Relaxed structures from a DFT study of interstitial C in Y3Al5O12 (Ia-3d)

They can include metastable forms and reference structures, such as a clean host or a free molecule. Learned potentials proposed many of the starting structures, and made any amorphous part.

A periodic cell (Al20CO48Y12, charge +2), relaxed in r2SCAN:
81
Lattice="6.0052 6.0052 -6.0052 6.0052 6.0052 6.0052 6.0052 -6.0052 -6.0052" pbc="T T T"
O 11.66 0.613 -10.263
Al 10.522 0.022 -9.06
Al 9.008 -2.944 -8.98
O 13.213 2.418 -8.706
O 9.433 1.258 -8.43
Al 12.04 3.033 -7.534
O 8.485 3.419 -7.275
O 7.93 -0.346 -6.648
O 6.601 -4.186 -6.387
O 11.544 1.795 -6.363
O 12.629 4.26 -6.409
Al 6.246 -0.007 -6.07
Al 9.094 -1.494 -6.028
Y 9.107 1.533 -6.041
Al 9.038 4.533 -6.029
Y 15.007 4.536 -5.976
O 6.763 1.783 -5.643
O 7.806 5.651 -5.455
O 10.291 -0.362 -5.354
O 13.832 6.389 -5.414
O 8.419 -2.597 -4.836
O 9.627 3.391 -4.819
O 14.266 2.809 -4.685
Y 5.99 -3.003 -4.523
Al 6.025 2.99 -4.542
Y 11.941 3.185 -4.464
O 6.338 -0.513 -4.262
O 11.661 5.45 -4.249
O 8.695 1.204 -3.618
O 15.394 4.821 -3.638
O 9.376 7.231 -3.59
O 4.792 2.391 -3.417
O 7.239 3.6 -3.397
O 13.287 8.442 -3.414
Al 3.067 -2.98 -3.063
Al 8.948 -2.994 -3.111
Y 7.511 5.965 -3.063
Al 7.534 0.013 -3.036
Y 10.521 -0.015 -2.996
Al 9.017 2.991 -3.036
Al 10.536 6.022 -3.017
Y 13.564 6.05 -3.047
Y 4.554 0.018 -2.892
O 4.822 -2.366 -2.652
O 10.831 2.382 -2.65
O 13.216 3.703 -2.577
O 8.659 -1.238 -2.422
O 2.672 1.241 -2.395
O 9.431 4.772 -2.441
O 6.434 0.625 -1.794
O 5.575 5.351 -1.84
O 11.725 6.556 -1.807
Y 6.017 2.993 -1.526
Al 12.008 3.047 -1.495
Y 12.211 9.057 -1.496
O 8.431 2.649 -1.237
O 3.653 3.373 -1.229
O 9.11 8.373 -1.022
O 7.693 6.148 -0.752
O 4.248 -0.346 -0.629
O 10.236 0.361 -0.649
C 10.245 7.894 -0.531
O 11.407 4.309 -0.355
Y 9.051 4.467 -0.109
Al 5.958 5.881 -0.1
Al 6.037 0.034 -0.017
Al 12.023 0.027 -0.031
Y 3.005 1.516 -0.022
Al 9.038 1.504 -0.033
O 10.004 6.888 0.315
O 11.435 10.237 0.325
O 5.39 1.776 0.362
O 6.554 4.173 0.381
Al 8.113 7.369 0.394
O 9.659 2.644 1.163
Al 5.979 2.966 1.521
O 6.745 6.687 1.579
O 8.764 4.861 2.285
O 4.773 3.517 2.744
Al 7.602 6.007 2.982
O 6.413 5.441 4.13

A periodic cell (Al20CO48Y12, charge +2), relaxed in r2SCAN:
81
Lattice="6.0052 6.0052 -6.0052 6.0052 6.0052 6.0052 6.0052 -6.0052 -6.0052" pbc="T T T"
O 11.769 0.533 -10.307
Al 10.79 -0.275 -9.14
Al 9.016 -2.991 -8.991
O 13.212 2.424 -8.671
C 10.459 1.242 -7.962
O 9.19 1.309 -7.999
Al 12.031 3.167 -7.634
O 8.35 3.436 -7.202
O 11.041 1.785 -6.868
O 7.75 -0.392 -6.585
O 6.636 -4.208 -6.401
O 12.583 4.152 -6.34
Al 9.007 -1.495 -6.02
Al 9.052 4.513 -6.003
Y 15.038 4.504 -6.023
Al 11.997 5.996 -5.99
Y 8.738 1.53 -5.737
O 6.538 1.769 -5.617
O 10.228 -0.312 -5.471
O 7.844 5.644 -5.419
O 13.789 6.341 -5.395
O 8.42 -2.625 -4.792
O 14.413 2.657 -4.778
O 9.671 3.355 -4.79
Y 6.002 -3.037 -4.551
Al 5.998 3.011 -4.495
Y 12.034 3.021 -4.452
O 12.323 0.656 -4.306
O 6.367 -0.611 -4.212
O 11.652 5.385 -4.203
O 15.39 4.835 -3.583
O 9.407 7.228 -3.604
O 8.62 1.204 -3.532
O 4.796 2.424 -3.355
O 7.273 3.572 -3.418
O 13.236 8.395 -3.334
Al 7.491 -0.039 -2.981
Y 10.486 -0.007 -2.984
Y 4.487 0.059 -3.034
Al 9.039 3.011 -2.961
Y 7.614 6.004 -3.029
Al 10.528 6.01 -2.993
Y 13.494 5.985 -2.998
O 4.729 -2.329 -2.694
O 10.809 2.39 -2.632
O 13.211 3.638 -2.645
O 8.628 -1.235 -2.375
O 2.614 1.254 -2.413
O 9.403 4.79 -2.383
O 6.37 0.56 -1.772
O 5.797 5.177 -1.797
O 11.651 6.606 -1.784
Y 6.074 2.903 -1.493
Al 12.01 3.008 -1.499
Y 11.972 8.999 -1.495
O 8.43 2.632 -1.191
O 3.612 3.383 -1.223
O 9.594 8.628 -1.216
O 4.246 -0.371 -0.624
O 10.23 0.375 -0.594
O 7.728 6.397 -0.581
O 11.366 4.194 -0.361
Al 0.056 -0.003 -0.054
Y 3.019 1.511 -0.012
Al 9.005 1.485 0.033
Y 9.018 4.504 0
Al 6.046 5.785 0.021
Al 11.972 5.969 -0.002
Al 8.983 7.509 0.007
O 5.402 1.756 0.387
O 6.649 4.13 0.419
O 11.412 10.226 0.37
O 10.202 6.37 0.591
O 9.558 2.6 1.301
Al 5.992 2.945 1.534
O 8.583 4.887 2.343
O 4.79 3.615 2.636
Al 3.007 3.006 2.989
Al 8.883 3.225 2.982
Al 7.465 6.094 2.962
O 6.361 5.437 4.171

A periodic cell (Al20CO48Y12, atomic moments summing to 1.4 μB), relaxed in r2SCAN:
81
Lattice="6.0052 6.0052 -6.0052 6.0052 6.0052 6.0052 6.0052 -6.0052 -6.0052" pbc="T T T"
O 11.566 0.55 -10.248
Al 10.472 -0.031 -9.005
Al 14.992 2.988 -9.013
O 13.151 2.188 -8.84
O 9.372 1.208 -8.395
Al 11.922 2.647 -7.659
O 8.413 3.364 -7.191
O 13.235 3.536 -6.853
O 7.764 -0.369 -6.585
O 6.577 -4.218 -6.366
O 11.317 1.7 -6.344
C 12.443 4.321 -6.187
Al 8.979 -1.502 -5.993
Al 5.973 0.012 -5.974
Y 8.962 1.486 -5.965
Al 9.018 4.511 -5.983
Al 17.991 5.999 -6
Y 15.098 4.51 -5.923
O 6.597 1.784 -5.602
O 10.201 -0.402 -5.374
O 7.762 5.623 -5.393
O 13.79 6.429 -5.359
O 8.372 -2.626 -4.785
O 9.601 3.374 -4.756
O 14.419 2.614 -4.732
Y 5.965 -2.986 -4.543
Al 5.984 2.985 -4.478
Y 11.967 2.889 -4.421
O 6.333 -0.596 -4.185
O 12.355 0.576 -4.192
O 11.595 5.531 -4.141
O 8.615 1.22 -3.59
O 15.343 4.768 -3.584
O 9.36 7.227 -3.599
O 7.199 3.595 -3.359
O 4.773 2.392 -3.34
O 13.206 8.416 -3.346
Y 7.492 5.956 -3.057
Y 4.482 0.006 -2.954
Al 7.48 0.008 -2.977
Y 10.468 -0.03 -2.983
Al 8.981 3.004 -2.979
Al 14.982 2.985 -2.977
Y 13.472 5.994 -2.982
Al 14.987 9 -2.988
Al 10.47 6.047 -2.926
O 4.779 -2.454 -2.622
O 10.758 2.388 -2.588
O 13.184 3.603 -2.613
O 8.631 -1.218 -2.449
O 2.593 1.213 -2.371
O 9.353 4.796 -2.366
O 6.359 0.639 -1.752
O 5.617 5.392 -1.789
O 11.625 6.632 -1.729
Y 5.979 3.024 -1.493
Al 11.977 3.013 -1.478
Y 11.991 8.99 -1.474
O 8.378 2.651 -1.2
O 3.57 3.375 -1.207
O 9.632 8.627 -1.214
O 4.158 -0.288 -0.584
O 10.203 0.374 -0.61
O 7.75 6.398 -0.595
O 11.378 4.238 -0.368
Y 2.936 1.518 0.019
Al 8.999 1.52 0.004
Y 8.983 4.53 0.016
Al 5.978 5.969 0.021
Al 8.973 7.524 0.008
Al 5.934 0.169 0.104
O 5.353 1.875 0.388
O 6.612 4.231 0.387
O 11.387 10.206 0.392
O 10.188 6.384 0.625
O 9.598 2.655 1.218
Al 5.997 3.042 1.533
O 8.63 4.786 2.435
O 4.779 3.614 2.66
Al 7.486 5.99 3.033
O 6.349 5.387 4.24

A periodic cell (Al20CO48Y12, charge -1, atomic moments summing to 0.7 μB), relaxed in r2SCAN:
81
Lattice="6.0052 6.0052 -6.0052 6.0052 6.0052 6.0052 6.0052 -6.0052 -6.0052" pbc="T T T"
O 11.649 0.643 -10.235
Al 10.517 0.028 -9.03
O 13.209 2.445 -8.685
O 9.38 1.247 -8.435
Al 12.006 3.028 -7.518
O 8.408 3.402 -7.238
O 7.813 -0.319 -6.609
O 6.571 -4.176 -6.398
O 11.378 1.835 -6.376
O 12.6 4.248 -6.382
Al 9.009 -1.454 -6.05
Al 6.022 0.047 -6.006
Al 11.953 0.01 -5.97
Y 9.006 1.537 -6.022
Al 8.995 4.543 -6.009
Y 15.012 4.451 -6.036
O 6.606 1.836 -5.644
O 10.203 -0.33 -5.412
O 7.766 5.66 -5.436
O 13.797 6.374 -5.423
O 8.354 -2.56 -4.865
O 9.597 3.403 -4.81
O 14.326 2.651 -4.712
Y 5.985 -2.966 -4.525
Al 5.983 3.046 -4.521
Y 11.975 3.064 -4.498
O 6.387 -0.578 -4.231
O 12.311 0.644 -4.17
O 11.599 5.473 -4.199
O 9.381 7.287 -3.897
O 8.628 1.273 -3.629
O 15.399 4.81 -3.629
O 4.777 2.434 -3.385
O 7.199 3.652 -3.391
O 13.235 8.432 -3.421
Al 9.033 -2.887 -3.177
Y 13.514 6.021 -3.053
Y 4.502 0.006 -3.003
Al 7.498 0.057 -3.031
Y 10.495 0.06 -2.985
Al 14.999 3.037 -3.004
Al 8.985 3.063 -3.027
Y 7.545 6.127 -2.949
Al 10.461 6.177 -2.929
O 4.784 -2.372 -2.65
O 10.771 2.455 -2.635
O 13.213 3.662 -2.617
O 8.635 -1.155 -2.46
O 2.622 1.233 -2.412
O 9.353 4.823 -2.445
O 6.372 0.631 -1.807
O 5.63 5.451 -1.796
O 11.816 6.643 -1.811
O 9.522 7.129 -1.561
Y 6.005 3.045 -1.532
Al 11.986 3.062 -1.512
Y 12.066 9.069 -1.545
C 9.585 8.507 -1.35
O 8.393 2.657 -1.232
O 3.61 3.413 -1.244
O 4.207 -0.346 -0.623
O 10.206 0.379 -0.615
O 11.388 4.278 -0.382
O 7.66 6.347 -0.387
Y 2.975 1.532 -0.054
Al 5.987 0.032 0.005
Al 12 0.027 -0.001
Al 8.992 1.516 -0.019
Y 8.99 4.539 -0.022
Al 8.944 7.451 0.151
O 5.423 1.813 0.31
O 6.585 4.219 0.332
O 11.39 10.256 0.341
O 10.217 6.356 0.758
O 9.608 2.661 1.185
Al 6.021 3.011 1.454
O 8.603 4.805 2.403
O 4.827 3.701 2.528
Al 9.006 3.028 2.974
Al 7.483 6.033 2.995
O 6.365 5.429 4.219

A periodic cell (Al20CO48Y12, charge -2), relaxed in r2SCAN:
81
Lattice="6.0052 6.0052 -6.0052 6.0052 6.0052 6.0052 6.0052 -6.0052 -6.0052" pbc="T T T"
O 11.669 0.649 -10.203
Al 9.007 -2.954 -8.966
Al 10.541 0.03 -8.993
Al 8.992 3.032 -8.968
O 13.177 2.495 -8.676
O 9.395 1.245 -8.395
Al 11.992 3.057 -7.498
O 8.484 3.396 -7.18
O 7.824 -0.349 -6.531
O 6.557 -4.18 -6.383
O 11.405 1.842 -6.358
O 12.597 4.263 -6.375
Al 9.034 -1.487 -5.963
Al 6.008 0.031 -5.979
Al 12.006 0.041 -5.983
Y 8.997 1.562 -5.99
Y 15.029 4.454 -6.044
Al 9.034 4.597 -5.929
O 7.638 5.588 -5.689
O 6.612 1.831 -5.596
O 10.228 -0.318 -5.387
O 13.798 6.381 -5.391
O 8.424 -2.657 -4.767
O 14.342 2.668 -4.665
O 9.631 3.429 -4.748
Y 5.967 -3.005 -4.5
Al 6 3.071 -4.489
Y 12.016 3.079 -4.474
O 9.34 6.408 -4.289
O 6.374 -0.553 -4.197
O 12.368 0.656 -4.203
O 11.721 5.405 -4.164
O 8.629 1.321 -3.62
O 15.407 4.815 -3.554
O 4.791 2.438 -3.355
O 7.225 3.684 -3.354
O 13.209 8.437 -3.353
Al 8.95 -2.755 -2.971
Y 4.491 0.002 -2.973
Al 7.471 0.146 -3.022
Y 10.492 0.069 -3.009
Al 9.012 3.086 -2.974
Y 13.53 6.02 -2.981
Al 10.482 6.087 -2.98
Y 7.624 6.149 -2.928
O 4.778 -2.367 -2.649
O 10.794 2.448 -2.616
O 13.232 3.656 -2.559
O 8.587 -1.052 -2.44
O 2.616 1.231 -2.401
O 9.551 7.623 -2.351
O 9.411 4.798 -2.249
O 6.362 0.691 -1.782
O 5.651 5.449 -1.759
O 11.744 6.543 -1.753
Y 6.004 3.049 -1.485
Al 11.986 3.065 -1.478
Y 11.974 9.05 -1.481
O 8.386 2.641 -1.197
O 3.624 3.402 -1.19
C 9.658 8.611 -1.199
O 4.257 -0.361 -0.677
O 10.205 0.404 -0.61
O 7.766 6.392 -0.509
O 11.405 4.242 -0.31
Y 2.927 1.469 -0.066
Al 5.998 0.037 0.034
Al 11.954 0.016 -0.023
Al 8.986 1.506 0.015
Y 8.997 4.526 0.02
Al 8.976 7.514 0.166
O 5.423 1.817 0.384
O 6.606 4.246 0.381
O 11.364 10.279 0.415
O 10.199 6.336 0.706
O 9.589 2.645 1.229
Al 5.996 3.039 1.511
O 8.604 4.803 2.433
O 4.761 3.715 2.551
Al 7.474 6.021 3.018
O 6.276 5.417 4.153

A periodic cell (Al20CO48Y12, charge -2), relaxed in r2SCAN:
81
Lattice="6.0052 6.0052 -6.0052 6.0052 6.0052 6.0052 6.0052 -6.0052 -6.0052" pbc="T T T"
O 11.659 0.662 -10.229
Al 10.527 0.025 -9.036
O 13.182 2.437 -8.703
O 9.386 1.246 -8.441
Al 12.003 3.031 -7.523
O 8.439 3.399 -7.237
O 7.807 -0.327 -6.606
O 6.578 -4.172 -6.4
O 11.377 1.834 -6.38
O 12.573 4.25 -6.385
Y 15.044 4.39 -6.103
Al 6.007 -5.979 -5.996
Al 9.003 -1.459 -6.032
Al 11.945 0.007 -5.964
Al 6.008 0.055 -6.009
Y 8.996 1.538 -6.026
Al 9.002 4.546 -6.01
O 6.623 1.827 -5.622
O 10.198 -0.326 -5.416
O 7.78 5.669 -5.441
O 13.793 6.366 -5.424
O 8.347 -2.564 -4.844
O 9.602 3.401 -4.815
O 14.316 2.64 -4.706
Y 5.983 -2.965 -4.527
Al 5.987 3.046 -4.519
Y 11.982 3.064 -4.501
O 6.376 -0.569 -4.234
O 12.299 0.645 -4.165
O 11.599 5.475 -4.189
O 9.412 7.296 -3.927
O 8.634 1.279 -3.634
O 15.405 4.804 -3.61
O 4.775 2.431 -3.385
O 7.203 3.633 -3.379
O 13.231 8.427 -3.419
Al 9.016 -2.9 -3.109
Y 13.518 6.023 -3.062
Y 4.493 0.012 -3.009
Al 7.493 0.073 -3.043
Y 10.487 0.051 -2.975
Al 14.999 3.04 -3.009
Al 8.989 3.061 -3.032
Y 7.589 6.16 -2.895
Al 10.458 6.189 -2.91
O 4.78 -2.367 -2.66
O 10.776 2.45 -2.636
O 13.213 3.661 -2.613
O 8.617 -1.135 -2.473
O 9.363 4.799 -2.452
O 2.619 1.236 -2.419
O 6.365 0.638 -1.817
O 5.634 5.453 -1.793
O 11.821 6.642 -1.806
O 9.455 7.082 -1.633
Y 6.007 3.045 -1.531
Al 11.983 3.063 -1.511
Y 12.008 9.049 -1.53
C 9.635 8.546 -1.3
O 8.397 2.647 -1.23
O 3.605 3.411 -1.233
O 4.211 -0.342 -0.629
O 10.222 0.389 -0.628
O 11.385 4.275 -0.384
O 7.649 6.34 -0.36
Al 5.991 0.028 0.004
Y 2.981 1.529 -0.046
Al 8.993 1.497 -0.018
Y 8.994 4.552 -0.034
Al 8.952 7.474 0.103
O 5.436 1.81 0.304
O 6.578 4.213 0.331
O 11.433 10.285 0.374
O 10.213 6.353 0.744
O 9.599 2.66 1.182
Al 6.006 3.01 1.458
O 8.6 4.807 2.396
O 4.811 3.719 2.513
Al 8.995 3.029 2.977
Al 7.479 6.033 2.992
O 6.368 5.436 4.22

A periodic cell (Al40CO96Y24, charge +2), relaxed in r2SCAN:
161
Lattice="0 0 -12.0104 0 12.0104 0 12.0104 0 0" pbc="T T T"
Al 12.001 0.006 -11.987
Y 2.985 1.498 -12
Al 9.011 1.494 -11.991
Al 3.07 4.476 -11.986
Y 3.073 7.52 -12.009
Al 3 10.525 -11.998
Y 8.977 10.545 -11.937
O 9.962 6.868 -11.655
O 5.382 1.764 -11.628
O 6.569 4.16 -11.635
Al 8.088 7.359 -11.573
O 0.723 7.763 -11.612
O 11.388 10.212 -11.628
O 7.793 0.368 -11.384
O 4.267 5.635 -11.353
O 1.772 11.636 -11.396
O 9.626 2.639 -10.798
O 2.389 3.387 -10.782
O 3.599 9.389 -10.782
O 8.244 8.81 -10.656
Al 5.987 2.964 -10.492
Y 12.006 2.991 -10.476
Al 12.002 8.973 -10.505
O 6.731 6.663 -10.4
Y 5.907 9.186 -10.442
O 11.637 0.609 -10.203
O 0.296 5.487 -10.236
O 5.628 11.44 -10.206
O 8.737 4.839 -9.681
O 3.355 1.214 -9.601
O 2.651 7.215 -9.611
O 9.378 10.818 -9.57
O 7.234 2.418 -9.369
O 4.779 3.594 -9.363
O 10.773 8.381 -9.374
O 1.199 9.596 -9.366
Al 4.491 0.018 -8.98
Y 7.508 0.027 -8.963
Al 10.516 0.015 -8.975
Al 2.991 2.993 -8.995
Al 9.027 3.007 -9.007
Al 1.495 6.025 -9.015
Y 4.483 5.98 -8.989
Al 7.573 5.978 -8.985
Al 2.98 8.999 -8.99
Y 1.493 12.002 -8.99
Y 10.535 6.003 -8.851
Al 8.985 9.054 -8.942
O 1.21 2.396 -8.625
O 10.807 3.615 -8.613
O 4.799 8.361 -8.641
O 7.185 9.674 -8.556
O 9.383 1.234 -8.384
O 2.626 4.801 -8.418
O 8.652 7.224 -8.366
O 3.376 10.784 -8.403
O 6.37 5.418 -7.852
O 5.63 0.618 -7.774
O 0.396 6.615 -7.762
O 11.638 11.399 -7.766
Al 0.005 2.99 -7.48
Y 6.005 2.985 -7.495
Al 5.979 9.002 -7.476
Y 12.002 9.027 -7.48
O 3.594 2.632 -7.209
O 8.407 3.401 -7.235
O 2.392 8.642 -7.212
O 9.612 9.382 -7.199
O 1.782 0.353 -6.589
O 10.231 5.634 -6.592
O 4.212 6.363 -6.625
O 7.791 11.655 -6.596
O 11.403 1.779 -6.351
O 0.607 4.215 -6.358
O 6.601 7.782 -6.367
O 5.373 10.221 -6.354
Al 6.002 0 -5.984
Al 2.995 1.494 -5.991
Y 9.014 1.501 -5.996
Y 2.992 4.489 -5.997
Al 9.011 4.495 -5.992
Al 0.014 6.005 -5.976
Al 5.999 6.005 -6.013
Al 3.001 7.5 -6.01
Y 8.998 7.505 -5.989
Y 2.996 10.508 -5.985
Al 9.001 10.523 -6.001
Al 12.004 12.002 -5.976
O 6.621 1.787 -5.625
O 5.417 4.22 -5.649
O 11.383 7.787 -5.609
O 0.566 10.212 -5.584
O 4.216 0.369 -5.386
O 7.794 5.634 -5.412
O 1.79 6.376 -5.389
O 10.216 11.629 -5.36
O 2.382 2.621 -4.777
O 9.609 3.361 -4.78
O 3.611 8.625 -4.789
O 8.392 9.376 -4.806
Y 0.009 2.989 -4.48
Al 6.005 3.001 -4.503
Y 5.962 8.996 -4.506
Al 11.973 8.989 -4.453
O 0.355 0.603 -4.191
O 11.64 5.398 -4.219
O 5.628 6.594 -4.233
O 6.382 11.39 -4.204
O 8.649 1.188 -3.572
O 3.355 4.776 -3.633
O 2.63 10.793 -3.598
O 9.365 7.214 -3.548
O 4.784 2.396 -3.378
O 7.227 3.594 -3.366
O 1.231 8.395 -3.371
O 10.759 9.51 -3.228
Al 8.927 9.007 -3.084
Al 1.504 0.005 -2.992
Y 4.502 0.003 -3.006
Al 2.997 2.995 -2.995
Al 9.012 2.98 -3.004
Y 1.526 6.001 -3.046
Al 4.481 5.993 -3.041
Y 7.484 5.958 -3.032
Al 10.52 5.983 -2.995
Al 3.019 9.005 -3.014
Al 7.512 11.98 -2.982
Y 10.516 11.999 -2.966
O 7.185 8.404 -2.664
O 10.794 2.402 -2.602
O 1.214 3.62 -2.605
O 4.781 9.617 -2.628
O 2.631 1.216 -2.381
O 9.393 4.766 -2.397
O 3.391 7.223 -2.395
O 8.639 10.739 -2.358
O 6.379 0.602 -1.78
O 5.549 5.333 -1.823
O 11.706 6.511 -1.778
O 0.384 11.407 -1.763
Y 5.994 2.952 -1.509
Al 12.003 3.031 -1.477
Y 0.171 9.047 -1.457
Al 6.001 9.029 -1.505
O 8.405 2.626 -1.198
O 3.627 3.349 -1.202
O 2.447 9.373 -1.205
O 9.088 8.36 -0.978
O 7.668 6.154 -0.725
O 10.214 0.354 -0.585
O 1.902 5.622 -0.607
O 4.211 11.646 -0.596
C 10.218 7.874 -0.502
O 6.594 10.25 -0.374
O 0.578 1.808 -0.345
O 11.401 4.286 -0.328
O 5.513 7.788 -0.329
Y 9.023 4.448 -0.081
Al 5.937 5.865 -0.09
Al 5.992 0.017 -0.002
Al 0.222 5.974 -0.039

A periodic cell (Al40CO96Y24, charge +4), relaxed in r2SCAN:
161
Lattice="0 0 -12.0104 0 12.0104 0 12.0104 0 0" pbc="T T T"
Al 11.955 0.003 -11.964
Al 9 1.515 -11.991
Al 2.962 4.533 -11.957
Y 9.004 4.514 -11.998
Al 5.997 6.008 -12.005
Al 12.004 5.989 -12.006
Y 3.007 7.504 -12.006
Al 8.973 7.499 -12.002
Y 8.984 10.514 -11.988
Al 3.076 10.562 -11.906
Y 3.034 1.542 -11.776
O 0.635 7.801 -11.662
O 5.381 1.787 -11.618
O 6.584 4.215 -11.632
O 11.374 10.208 -11.612
O 7.777 0.381 -11.407
O 4.191 5.657 -11.397
O 10.221 6.383 -11.422
O 1.803 11.659 -11.387
O 9.619 2.646 -10.786
O 8.381 8.643 -10.797
O 3.624 9.354 -10.811
O 2.376 3.416 -10.735
Al 5.997 3.009 -10.48
Y 11.983 3.009 -10.495
Al 0.007 8.997 -10.503
Y 6.022 8.997 -10.51
O 5.57 11.426 -10.268
O 11.636 0.624 -10.227
O 0.367 5.407 -10.233
O 6.372 6.614 -10.223
O 8.64 4.798 -9.609
O 2.633 7.225 -9.631
O 9.352 10.81 -9.632
O 3.36 1.235 -9.545
O 7.219 2.405 -9.366
O 10.796 8.4 -9.375
O 1.225 9.618 -9.386
O 4.769 3.597 -9.343
Y 7.496 0.016 -9.021
Al 10.476 0.017 -9.042
Al 2.973 3.047 -8.964
Al 9.009 3.013 -9.002
Al 1.494 6.021 -9.019
Y 4.517 6.021 -9.017
Al 7.509 6.016 -9.002
Y 10.498 6.015 -9.011
Al 3.001 8.998 -9.008
Al 9.003 9.02 -9.007
Y 1.478 11.981 -9.021
Al 4.505 12.004 -8.991
O 1.216 2.395 -8.615
O 10.803 3.611 -8.609
O 4.785 8.407 -8.641
O 7.214 9.64 -8.648
O 9.372 1.226 -8.389
O 2.625 4.817 -8.372
O 8.637 7.236 -8.394
O 3.368 10.792 -8.406
O 5.625 0.617 -7.784
O 6.374 5.402 -7.786
O 0.37 6.616 -7.792
O 11.611 11.406 -7.841
Al 0.018 3.013 -7.486
Y 6.036 3.034 -7.494
Al 6.008 9.019 -7.518
Y 11.997 9.001 -7.517
O 8.385 3.372 -7.214
O 2.378 8.641 -7.235
O 9.629 9.4 -7.22
O 3.556 2.69 -7.137
O 1.771 0.332 -6.648
O 10.231 5.632 -6.588
O 4.206 6.374 -6.636
O 7.822 11.662 -6.594
O 6.609 7.801 -6.387
O 5.412 10.233 -6.376
O 11.438 1.809 -6.304
O 0.66 4.218 -6.332
Al 3.056 1.384 -6.154
Al 11.972 11.987 -6.155
Y 3.03 4.602 -6.064
Y 8.982 1.516 -6.002
Al 8.964 4.534 -6.024
Al 6.014 6.026 -6.008
Al -0.001 6.058 -6.025
Al 2.993 7.506 -6.048
Y 9.006 7.523 -6.011
Y 3.023 10.457 -6.039
Al 9.044 10.529 -5.995
Al 6.039 12.004 -6.029
O 6.572 1.796 -5.607
O 5.36 4.242 -5.618
O 11.421 7.821 -5.632
O 0.593 10.281 -5.622
O 4.23 0.346 -5.41
O 7.771 5.652 -5.393
O 1.782 6.403 -5.393
O 10.285 11.676 -5.37
O 9.546 3.409 -4.779
O 3.641 8.593 -4.84
O 8.408 9.401 -4.793
O 2.248 2.153 -4.614
Al 5.954 3.018 -4.491
Y 11.748 3.243 -4.517
Y 6.056 9.003 -4.527
Al 12.005 9.045 -4.501
O 11.617 5.456 -4.212
O 5.63 6.636 -4.218
O 6.406 11.414 -4.218
O 0.61 0.697 -4.14
C 1.693 1.243 -3.822
O 2.729 10.709 -3.654
O 8.659 1.221 -3.602
O 3.344 4.857 -3.639
O 9.355 7.232 -3.61
O 4.661 2.442 -3.353
O 10.774 9.623 -3.376
O 7.171 3.581 -3.349
O 1.217 8.462 -3.335
Al 3.1 8.933 -3.115
Y 4.609 11.992 -3.102
Al 7.535 0.014 -2.994
Al 8.961 2.995 -2.975
Y 7.493 6.007 -2.999
Al 10.461 6.025 -2.988
Y 1.459 6.105 -3.014
Al 4.512 6.061 -3
Al 8.987 9.013 -3.015
Y 10.508 11.995 -2.966
Al 3.094 3.286 -2.849
O 2.311 0.99 -2.707
O 1.251 3.545 -2.701
O 4.81 9.595 -2.659
O 10.811 2.38 -2.649
O 7.228 8.409 -2.635
O 9.364 4.775 -2.406
O 3.357 7.257 -2.38
O 8.659 10.815 -2.383
Al 1.847 11.144 -2.245
O 6.363 0.629 -1.811
O 5.587 5.382 -1.785
O 11.618 6.609 -1.789
O 0.25 11.325 -1.724
Al 0.026 2.972 -1.503
Y 6.033 3.006 -1.46
Y 11.83 8.916 -1.462
Al 6.012 9.001 -1.508
O 2.362 9.678 -1.288
O 8.385 2.636 -1.203
O 9.576 8.634 -1.214
O 3.546 3.329 -1.134
O 4.096 11.744 -0.749
O 10.212 0.388 -0.592
O 1.782 5.638 -0.643
O 7.77 6.364 -0.613
O 0.665 1.76 -0.388
O 11.429 4.199 -0.389
O 5.386 7.789 -0.383
O 6.555 10.251 -0.385
Al 6.023 0.026 -0.012
